Monoclinic RbBeI3 from first principles

The starting structure is a calculated one from the Alexandria database (agm005731329).

How was it computed?
Our DFT code relaxed the cell in HSE06, with our DFT code's soft PAW datasets, plane waves to 420 eV, Gaussian smearing of 0.02 eV. That geometry also served for r2SCAN+SOC (our DFT code). A copy was also relaxed with r2SCAN (our DFT code).

Computing times, on virtual CPUs of a shared Intel Xeon server
Method | k-points | One run
HSE06 (our DFT code) | 4×4×5 | 2.7 min on 6 CPUs
r2SCAN (our DFT code) | 4×4×5 | 3 min on 4 CPUs
MS1 (VASP) | 4×4×5 | not given
r2SCAN+SOC (our DFT code) | 4×4×5 | 3.7 min on 4 CPUs
HISS (our DFT code) | 2×2×3 | 4.3 min on 1 CPU
One run is the wall time to compute the 10-atom cell from scratch, at fixed geometry with those k-points, plus any analysis of its bands, orbitals and charges, which differs between methods.

The formation energy's elemental references include the I2 molecule.

Where are the atoms?
The crystal is monoclinic (C2/m). Its primitive cell in fractional coordinates:
a, b, c = 8.247, 8.247, 6.285 Å; α, β, γ = 94.82°, 94.82°, 76.84°
Be 0.6545 0.3455 0
Be 0.3455 0.6545 0
Rb 0.1699 0.1699 0.7663
Rb 0.8301 0.8301 0.2337
I 0.4031 0.4031 0.2005
I 0.5969 0.5969 0.7995
I 0.899 0.3339 0.2326
I 0.101 0.6661 0.7674
I 0.6661 0.101 0.7674
I 0.3339 0.899 0.2326

Rb has 7 I at 3.80 to 4.02 Å; Be has 4 I at 2.38 to 2.45 Å.

What is known of its stability?
At 0 K, PBEsol in our DFT code finds no imaginary vibration at the zone centre, though the machine-learned potential PET-OMAD-S finds a vibration that is very soft or unstable.

What does the calculation predict?
Band gap (eV): HSE06 gives 4.92, r2SCAN gives 4.62, r2SCAN+SOC gives 4.38
Formation energy (eV/atom): HSE06 gives −1.159, r2SCAN gives −1.253
Volume per atom (Å³): HSE06 gives 41.39, r2SCAN gives 39.82
Harmonic-mean electron mass (m_e): r2SCAN gives 0.317